Monoclinic CaSeF from first principles

This crystal was derived from CaOF (C2/m) by replacing O by Se.

How was it computed?
We optimised the atoms and lattice with plane-wave HSE06 in our DFT code, keeping the symmetry. For comparison we relaxed it with r2SCAN (our DFT code), the hybrid HSEsol+SOC (our DFT code) and PBEsol (our DFT code).

Computing times, on virtual CPUs of a shared AMD EPYC server
Method | k-points | One run
HSE06 (our DFT code) | 7×7×4 | 57 s on 2 CPUs
PBEsol (our DFT code) | 7×7×4 | 32 s on 1 CPU
r2SCAN (our DFT code) | 7×7×4 | 44 s on 1 CPU
r2SCAN (our DFT code, second run) | 7×7×4 | 25 s on 1 CPU
HSEsol+SOC (our DFT code) | 4×4×3 | 3 min on 2 CPUs
One run is the wall time to compute the 6-atom cell from scratch, at fixed geometry with those k-points, plus any analysis of its bands, orbitals and charges, which differs between methods. Semilocal runs correct the energies, forces and stresses of HSEsol+SOC (our DFT code) for a coarse k-mesh, and a single run's time leaves them out.

The cell's proportions changed by 30% as it relaxed. A machine-learned potential finds that this structure, once disturbed, distorts and gains at least 71 meV per atom. HSEsol is HSE06's screened hybrid on PBEsol in place of PBE.

What does the calculation predict?
Property | HSE06 | r2SCAN | HSEsol+SOC | PBEsol
Band gap (eV) | 3.26 | 2.50 | 3.24 | 2.25
Formation energy (eV/atom) | −2.567 | −2.670 | n/a | −2.443
Volume per atom (Å³) | 21.86 | 21.37 | 20.80 | 20.81
Harmonic-mean electron mass (m_e) | 0.722 | n/a | 0.682 | 0.692
Harmonic-mean hole mass (m_e) | 2.56 | 2.69 | 2.56 | 2.37
Long-wavelength refractive index | n/a | n/a | n/a | 2.02

In HSE06 the gap is indirect. OptPBE-vdW in the program VASP has no result, as it relaxes the crystal to another structure. LDA in the program Quantum ESPRESSO has no result, as it relaxes the crystal to another structure.

What is known of its stability?
At 0 K, HSE06 finds it unstable against strain.

Where are the atoms?
data_CaSeF
_symmetry_space_group_name_H-M 'C2/m'
_symmetry_Int_Tables_number 12
_cell_length_a 6.793
_cell_length_b 5.309
_cell_length_c 7.358
_cell_angle_alpha 90
_cell_angle_beta 98.61
_cell_angle_gamma 90
loop_
_atom_site_label
_atom_site_fract_x
_atom_site_fract_y
_atom_site_fract_z
Se1 0.5878 0 0.3725
F1 0.8363 0 0.0854
Ca1 0.1584 0 0.212